CuAgNb2O6 (P21)

This crystal was modelled from CuNbO3 (Pc) by replacing 50% of the Cu by Ag in an ordered pattern.

How was it computed?
We optimised the atoms and lattice with plane-wave r2SCAN in VASP, keeping the symmetry. We then ran the hybrid HSE06 (VASP) on the result. For comparison we relaxed it with PBEsol (GPAW).

Computing times, on virtual CPUs of a shared Intel Xeon server
Method | k-points | One run
r2SCAN (VASP) | 4×4×3 | not given
r2SCAN (GPAW) | 4×4×3 | 36 min on 8 CPUs
PBEsol (GPAW) | 4×4×3 | 4 min on 8 CPUs
r2SCANh (VASP) | 2×2×2 | not given
HSE06 (VASP) | 2×2×2 | not given
One run is the wall time to compute the 20-atom cell from scratch, at fixed geometry with those k-points, plus any analysis of its bands, orbitals and charges, which differs between methods.

What does the calculation predict?
Property | Method and value
Band gap (eV) | r2SCAN gives 0.79, HSE06 gives 1.86, PBEsol gives 0.81
Formation energy (eV/atom) | r2SCAN gives −2.118, PBEsol gives −1.911
Volume per atom (Å³) | r2SCAN gives 11.62, PBEsol gives 11.39
Harmonic-mean hole mass (m_e) | r2SCAN gives 3.22, PBEsol gives 2.86

In r2SCAN the gap is indirect; the valence edge is mainly Cu d; the conduction edge is mainly Nb d. mBJ in the program VASP has no result, as it failed a test of convergence.

What is known of its stability?
At 0 K, the machine-learned potential SevenNet-0 finds almost no stiffness against one strain. Its r2SCAN energy of mixing from CuNbO3 and AgNbO3 in the P21/c structure is +25 meV/atom.

Where are the atoms?
data_CuAgNb2O6
_symmetry_space_group_name_H-M 'P21'
_symmetry_Int_Tables_number 4
_cell_length_a 5.612
_cell_length_b 5.307
_cell_length_c 7.819
_cell_angle_alpha 90
_cell_angle_beta 93.77
_cell_angle_gamma 90
loop_
_atom_site_label
_atom_site_fract_x
_atom_site_fract_y
_atom_site_fract_z
O1 0.5542 0.1864 0.5555
O2 0.5367 0.7832 0.0362
O3 0.2505 0.1211 0.2479
O4 0.7492 0.4256 0.2553
O5 0.0393 0.2863 0.5381
O6 0.0607 0.6935 0.057
Cu1 0.2612 0.5129 0.2481
Ag1 0.2647 0.4972 0.7456
Nb1 0.2418 0.0111 0.9756
Nb2 0.245 0.9828 0.4717